Relaxed structures: Ti2TaAlC2

Biaxial strain was applied to Ti2TaAlC2 in the (0001) plane. Positive strain is tensile. Indices refer to the conventional cell of the ordered crystal (P63/mmc). The atoms and the rest of the lattice relaxed, so that the only stress is the imposed one.

Ti2TaAlC2 (P63/mmc), -1.2% biaxial strain in the (0001) plane, relaxed in PBEsol (VASP):
{"group": "P6_3/mmc", "cell": {"a": 3.052, "c": 18.668}, "sites": [["Al", "2b", 0, 0, 0.25], ["C", "4f", "1/3", "2/3", 0.072], ["Ta", "2a", 0, 0, 0], ["Ti", "4f", "1/3", "2/3", 0.63]]}

Ti2TaAlC2 (P63/mmc), -2.4% biaxial strain in the (0001) plane, relaxed in PBEsol (VASP):
{"group": "P6_3/mmc", "cell": {"a": 3.015, "c": 18.818}, "sites": [["Al", "2b", 0, 0, 0.25], ["C", "4f", "1/3", "2/3", 0.0721], ["Ta", "2a", 0, 0, 0], ["Ti", "4f", "1/3", "2/3", 0.6304]]}

Ti2TaAlC2 (P63/mmc), -3.6% biaxial strain in the (0001) plane, relaxed in PBEsol (VASP):
{"group": "P6_3/mmc", "cell": {"a": 2.978, "c": 18.967}, "sites": [["Al", "2b", 0, 0, 0.25], ["C", "4f", "1/3", "2/3", 0.0723], ["Ta", "2a", 0, 0, 0], ["Ti", "4f", "1/3", "2/3", 0.6306]]}

Ti2TaAlC2 (P63/mmc), -3.6% biaxial strain in the (0001) plane, other dimensions held, relaxed in PBEsol (VASP):
{"group": "P6_3/mmc", "cell": {"a": 2.978, "c": 18.511}, "sites": [["Al", "2b", 0, 0, 0.25], ["C", "4f", "1/3", "2/3", 0.0731], ["Ta", "2a", 0, 0, 0], ["Ti", "4f", "1/3", "2/3", 0.6321]]}
